Relaxed structures: Mo3MnGa2C2

Films of Mo3MnGa2C2 with (11-20) faces were cut to different thicknesses. Each has the bulk's composition, and bare surfaces. Indices refer to the conventional cell of the ordered crystal (P3m1). The in-plane lattice was held at the bulk's, and all atoms relaxed.

The (11-20) surface of Mo3MnGa2C2 (P3m1), 4.5 Å film, spin-polarized, relaxed in r2SCAN:
24
Lattice="12.9244 0 0 0 5.2383 0 0 0 15.9892" pbc="T T F"
C 7.482 4.37 6.321
C 1.101 4.328 6.482
Mn 2.205 0.764 6.576
Ga 10.755 1.048 6.606
Ga 4.253 2.392 6.62
Mo 8.655 2.802 6.608
Mo 12.828 2.82 6.644
Mo 6.346 0.733 6.7
Mo 12.919 0.019 7.995
C 1.067 1.79 7.995
C 7.583 1.788 7.995
Mn 2.242 3.39 7.995
Mo 6.354 3.501 7.995
Ga 10.754 3.638 7.995
Ga 4.21 5.02 7.995
Mo 8.653 5.198 7.995
Mo 6.346 0.733 9.289
Mo 12.828 2.82 9.345
Mn 2.205 0.764 9.413
Ga 10.755 1.048 9.383
Ga 4.253 2.392 9.369
Mo 8.655 2.802 9.381
C 1.101 4.328 9.508
C 7.482 4.37 9.668

The (11-20) surface of Mo3MnGa2C2 (P3m1), 4.5 Å film, spin-polarized, relaxed in PBEsol:
24
Lattice="12.8316 0 0 0 5.1776 0 0 0 15.9892" pbc="T T F"
C 7.417 4.326 6.34
C 1.163 4.31 6.49
Mn 2.127 0.765 6.622
Ga 10.698 1.023 6.593
Ga 4.149 2.4 6.632
Mo 12.828 2.73 6.621
Mo 8.603 2.761 6.615
Mo 6.27 0.736 6.713
Mo 12.83 0.003 7.995
C 1.112 1.759 7.995
C 7.525 1.759 7.995
Mn 2.151 3.42 7.995
Mo 6.297 3.463 7.995
Ga 10.733 3.533 7.995
Ga 4.109 4.968 7.995
Mo 8.606 5.126 7.995
Mo 6.27 0.736 9.276
Mn 2.127 0.765 9.367
Ga 10.698 1.023 9.396
Ga 4.149 2.4 9.357
Mo 12.828 2.73 9.368
Mo 8.603 2.761 9.374
C 1.163 4.31 9.5
C 7.417 4.326 9.649

The (11-20) surface of Mo3MnGa2C2 (P3m1), 6.0 Å film, spin-polarized, relaxed in r2SCAN:
32
Lattice="12.9244 0 0 0 5.2383 0 0 0 17.4838" pbc="T T F"
C 7.511 4.362 6.324
C 1.109 4.323 6.49
Mn 2.202 0.745 6.567
Mo 6.363 0.72 6.602
Ga 10.745 1.046 6.625
Mo 8.646 2.768 6.588
Mo 12.845 2.786 6.679
Ga 4.248 2.401 6.753
C 7.502 1.749 7.914
C 1.118 1.771 7.94
Ga 10.751 3.614 7.917
Ga 4.231 5.107 7.896
Mo 12.88 0.048 7.966
Mn 2.198 3.46 7.999
Mo 6.335 3.531 7.977
Mo 8.668 5.22 7.986
Mn 2.198 0.841 9.484
Mo 6.335 0.912 9.506
Mo 8.668 2.6 9.498
Mo 12.88 2.667 9.518
C 1.118 4.391 9.543
Ga 10.751 0.995 9.567
Ga 4.231 2.488 9.588
C 7.502 4.368 9.569
Ga 4.248 5.02 10.731
Mo 12.845 0.167 10.804
Mo 8.646 0.149 10.896
Mo 6.363 3.339 10.881
Mn 2.202 3.364 10.917
Ga 10.745 3.665 10.858
C 1.109 1.704 10.994
C 7.511 1.743 11.16

The (11-20) surface of Mo3MnGa2C2 (P3m1), 6.0 Å film, spin-polarized, relaxed in PBEsol:
32
Lattice="12.8316 0 0 0 5.1776 0 0 0 17.4838" pbc="T T F"
C 7.427 4.317 6.359
C 1.189 4.294 6.522
Mo 6.278 0.737 6.619
Mo 8.575 2.717 6.614
Mn 2.182 0.712 6.659
Ga 10.697 1.033 6.659
Mo 12.816 2.726 6.688
Ga 4.144 2.403 6.75
C 7.425 1.73 7.943
Ga 10.693 3.559 7.9
Ga 4.152 5.044 7.924
Mo 12.813 0.037 7.984
C 1.188 1.742 7.962
Mn 2.141 3.444 8.024
Mo 6.263 3.48 7.982
Mo 8.597 5.169 7.986
Mn 2.141 0.855 9.459
Mo 6.263 0.892 9.502
Mo 8.597 2.581 9.498
Mo 12.813 2.625 9.5
C 1.188 4.331 9.522
C 7.425 4.319 9.541
Ga 10.693 0.97 9.583
Ga 4.152 2.456 9.559
Ga 4.144 4.992 10.733
Mo 12.816 0.137 10.796
Mn 2.182 3.301 10.825
Ga 10.697 3.622 10.825
Mo 8.575 0.129 10.87
Mo 6.278 3.326 10.865
C 1.189 1.705 10.962
C 7.427 1.729 11.124

The (11-20) surface of Mo3MnGa2C2 (P3m1), 7.5 Å film, spin-polarized, relaxed in r2SCAN:
40
Lattice="12.9244 0 0 0 5.2383 0 0 0 18.9784" pbc="T T F"
C 7.503 4.357 6.332
C 1.126 4.318 6.455
Mo 6.35 0.725 6.631
Mn 2.167 0.769 6.56
Ga 10.756 1.043 6.597
Mo 8.655 2.76 6.628
Mo 12.874 2.773 6.62
Ga 4.235 2.387 6.7
C 7.506 1.75 7.948
Ga 10.781 3.618 7.88
Ga 4.212 5.108 7.901
Mo 12.922 0.006 7.983
C 1.081 1.789 7.95
Mn 2.194 3.453 7.986
Mo 6.329 3.529 7.978
Mo 8.648 5.2 7.989
Mn 2.199 0.899 9.489
Mo 6.277 0.889 9.489
Ga 10.778 0.884 9.489
Ga 4.22 2.626 9.489
Mo 8.726 2.617 9.489
Mo 12.847 2.685 9.489
C 1.172 4.372 9.489
C 7.485 4.366 9.489
Mo 12.922 0.006 10.995
C 7.506 1.75 11.03
C 1.081 1.789 11.028
Mn 2.194 3.453 10.993
Mo 6.329 3.529 11
Mo 8.648 5.2 10.989
Ga 10.781 3.618 11.098
Ga 4.212 5.108 11.077
Mo 6.35 0.725 12.348
Ga 4.235 2.387 12.278
Mn 2.167 0.769 12.418
Ga 10.756 1.043 12.381
Mo 8.655 2.76 12.35
Mo 12.874 2.773 12.359
C 1.126 4.318 12.523
C 7.503 4.357 12.646

The (11-20) surface of Mo3MnGa2C2 (P3m1), 7.5 Å film, spin-polarized, relaxed in PBEsol:
40
Lattice="12.8316 0 0 0 5.1776 0 0 0 18.9784" pbc="T T F"
C 7.426 4.31 6.361
C 1.187 4.296 6.501
Ga 10.709 1.014 6.61
Mo 8.597 2.722 6.64
Mo 12.824 2.725 6.643
Mn 2.162 0.726 6.664
Mo 6.262 0.725 6.659
Ga 4.136 2.4 6.723
Ga 10.719 3.558 7.893
Mo 0.009 0.007 8.011
C 7.438 1.73 7.961
C 1.154 1.751 7.986
Mn 2.126 3.436 8.009
Mo 6.269 3.482 7.995
Ga 4.129 5.043 7.953
Mo 8.588 5.145 7.993
Mn 2.156 0.902 9.489
Mo 6.215 0.871 9.489
Ga 10.708 0.875 9.489
Ga 4.132 2.604 9.489
Mo 8.647 2.598 9.489
Mo 12.8 2.64 9.489
C 1.237 4.33 9.489
C 7.428 4.319 9.489
Mo 0.009 0.007 10.967
C 7.438 1.73 11.017
C 1.154 1.751 10.993
Mn 2.126 3.436 10.969
Mo 6.269 3.482 10.984
Ga 4.129 5.043 11.025
Mo 8.588 5.145 10.985
Ga 10.719 3.558 11.085
Mn 2.162 0.726 12.314
Mo 6.262 0.725 12.319
Ga 4.136 2.4 12.255
Mo 8.597 2.722 12.338
Mo 12.824 2.725 12.336
Ga 10.709 1.014 12.369
C 1.187 4.296 12.477
C 7.426 4.31 12.617
